Relaxed structures: LaTlSeTe

In LaTlSeTe, a fraction x of the Se atoms was replaced by S. Every composition used one cell of 12 atoms with 3 of these sites, and the atoms and the lattice relaxed.

LaTlSeTe (R3m), relaxed in r2SCAN (our DFT code):
{"group": "R3m", "cell": {"a": 4.544, "c": 23.689}, "sites": [["La", "3a", 0, 0, 0.5078], ["Se", "3a", 0, 0, 0.2373], ["Te", "3a", 0, 0, 0.7597], ["Tl", "3a", 0, 0, 0.0009]]}

LaTlSeTe (started in R3m), relaxed in MS0 (VASP):
{"group": "Cm", "cell": {"a": 7.87, "b": 4.543, "c": 8.277, "beta": 108.46}, "sites": [["La", "2a", 0.4922, 0, 0.4763], ["Se", "2a", 0.2638, 0.5, 0.2911], ["Te", "2a", 0.2415, 0, 0.7243], ["Tl", "2a", 0.4967, 0.5, 0.9913]]}

LaTlSeTe (started in R3m), relaxed in optB88-vdW (SIESTA):
{"group": "Cm", "cell": {"a": 7.864, "b": 4.54, "c": 8.292, "beta": 108.42}, "sites": [["La", "2a", 0.4923, 0, 0.4768], ["Se", "2a", 0.2609, 0.5, 0.2826], ["Te", "2a", 0.2403, 0, 0.721], ["Tl", "2a", 0.0008, 0, 0.0025]]}

La3Tl3Se2STe3 (Cm), relaxed in MS0 (VASP):
{"group": "Cm", "cell": {"a": 7.83, "b": 13.561, "c": 8.265, "beta": 108.42}, "sites": [["La", "2a", 0.1642, 0, 0.474], ["La", "4b", 0.1543, 0.3363, 0.472], ["S", "2a", 0.437, 0, 0.3134], ["Se", "4b", 0.4299, 0.3338, 0.2885], ["Te", "2a", 0.4096, 0.5, 0.7247], ["Te", "4b", 0.4076, 0.1689, 0.7246], ["Tl", "2a", 0.1631, 0.5, 0.9867], ["Tl", "4b", 0.1627, 0.1668, 0.9898]]}

La3Tl3Se2STe3 (Cm), relaxed in optB88-vdW (SIESTA):
{"group": "Cm", "cell": {"a": 7.828, "b": 13.557, "c": 8.253, "beta": 108.51}, "sites": [["La", "2a", 0.1641, 0, 0.4752], ["La", "4b", 0.1541, 0.3362, 0.4719], ["S", "2a", 0.4315, 0, 0.2991], ["Se", "4b", 0.4267, 0.3341, 0.2796], ["Te", "2a", 0.4074, 0.5, 0.7212], ["Te", "4b", 0.407, 0.1694, 0.7212], ["Tl", "2a", 0.1636, 0.5, 0.0003], ["Tl", "4b", 0.1704, 0.1645, 0.0037]]}

La3Tl3SeS2Te3 (Cm), relaxed in PBEsol (our DFT code):
{"group": "Cm", "cell": {"a": 7.666, "b": 13.279, "c": 8.068, "beta": 108.52}, "sites": [["La", "2a", 0.3155, 0.5, 0.4656], ["La", "4b", 0.326, 0.1697, 0.4692], ["S", "4b", 0.0992, 0.3326, 0.3003], ["Se", "2a", 0.0935, 0, 0.2775], ["Te", "2a", 0.0741, 0.5, 0.7241], ["Te", "4b", 0.0752, 0.1638, 0.7244], ["Tl", "2a", 0.3367, 0, 0.0007], ["Tl", "4b", 0.3313, 0.3319, 0.9966]]}

LaTlSTe (started in R3m), relaxed in MS0 (VASP):
{"group": "Cm", "cell": {"a": 7.744, "b": 4.471, "c": 8.214, "beta": 108.31}, "sites": [["La", "2a", 0.4884, 0, 0.465], ["S", "2a", 0.2688, 0.5, 0.3064], ["Te", "2a", 0.2418, 0, 0.7255], ["Tl", "2a", 0.4953, 0.5, 0.986]]}

LaTlSTe (started in R3m), relaxed in optB88-vdW (SIESTA):
{"group": "Cm", "cell": {"a": 7.75, "b": 4.474, "c": 8.144, "beta": 108.52}, "sites": [["La", "2a", 0.4883, 0, 0.4652], ["S", "2a", 0.2636, 0.5, 0.2913], ["Te", "2a", 0.2406, 0, 0.7217], ["Tl", "2a", 0.0018, 0, 0.0048]]}
